Relaxed structures: Sn3HfF10

In Sn3HfF10, every Sn atom was replaced by Ge or Sr. Each began in the structure of Sn3HfF10, and the atoms and the lattice relaxed within its symmetry.

Ge3HfF10 (Pmmm), held on the lattice of Sn3HfF10, relaxed in PBE (GPAW):
{"group": "Pmmm", "cell": {"a": 3.779, "b": 6.878, "c": 7.568}, "sites": [["F", "1e", 0, 0.5, 0], ["F", "1g", 0, 0.5, 0.5], ["F", "2o", 0.5, 0.1661, 0], ["F", "2p", 0.5, 0.2484, 0.5], ["F", "4u", 0, 0.177, 0.2304], ["Ge", "1c", 0, 0, 0.5], ["Ge", "2t", 0.5, 0.5, 0.2858], ["Hf", "1a", 0, 0, 0]]}
